Relaxed structures: ZrGeO4

In ZrGeO4, a fraction x of the Zr atoms was replaced by Ti. Every composition used one cell of 12 atoms with 2 of these sites, and the atoms and the lattice relaxed.

ZrGeO4 (I41/a), relaxed in OFR2 (VASP):
{"group": "I4_1/a", "origin": 2, "cell": {"a": 4.87, "c": 10.557}, "sites": [["Ge", "4b", 0, 0.25, 0.625], ["O", "16f", 0.1739, 0.4828, 0.2924], ["Zr", "4a", 0, 0.25, 0.125]]}

ZrGeO4 (I41/a), relaxed in LDA (SIESTA):
{"group": "I4_1/a", "origin": 2, "cell": {"a": 4.847, "c": 10.435}, "sites": [["Ge", "4a", 0, 0.25, 0.125], ["O", "16f", 0.1758, 0.4829, 0.7906], ["Zr", "4b", 0, 0.25, 0.625]]}

ZrTiGe2O8 (I-4), relaxed in r2SCAN (our DFT code):
{"group": "I-4", "cell": {"a": 4.783, "c": 10.461}, "sites": [["Ge", "2b", 0, 0, 0.5], ["Ge", "2c", 0, 0.5, 0.25], ["O", "8g", 0.1762, 0.7335, 0.5841], ["O", "8g", 0.1876, 0.2264, 0.1724], ["Ti", "2d", 0, 0.5, 0.75], ["Zr", "2a", 0, 0, 0]]}

ZrTiGe2O8 (I-4), relaxed in OFR2 (VASP):
{"group": "I-4", "cell": {"a": 4.785, "c": 10.414}, "sites": [["Ge", "2b", 0, 0, 0.5], ["Ge", "2c", 0, 0.5, 0.25], ["O", "8g", 0.1769, 0.7323, 0.5855], ["O", "8g", 0.1884, 0.2257, 0.171], ["Ti", "2d", 0, 0.5, 0.75], ["Zr", "2a", 0, 0, 0]]}

ZrTiGe2O8 (I-4), relaxed in LDA (SIESTA):
{"group": "I-4", "cell": {"a": 4.765, "c": 10.265}, "sites": [["Ge", "2b", 0, 0, 0.5], ["Ge", "2c", 0, 0.5, 0.25], ["O", "8g", 0.1775, 0.7314, 0.5876], ["O", "8g", 0.1899, 0.2257, 0.1691], ["Ti", "2d", 0, 0.5, 0.75], ["Zr", "2a", 0, 0, 0]]}

TiGeO4 (I41/a), relaxed in LDA (SIESTA):
{"group": "I4_1/a", "origin": 2, "cell": {"a": 4.683, "c": 10.062}, "sites": [["Ge", "4b", 0, 0.25, 0.625], ["O", "16f", 0.192, 0.4745, 0.2906], ["Ti", "4a", 0, 0.25, 0.125]]}
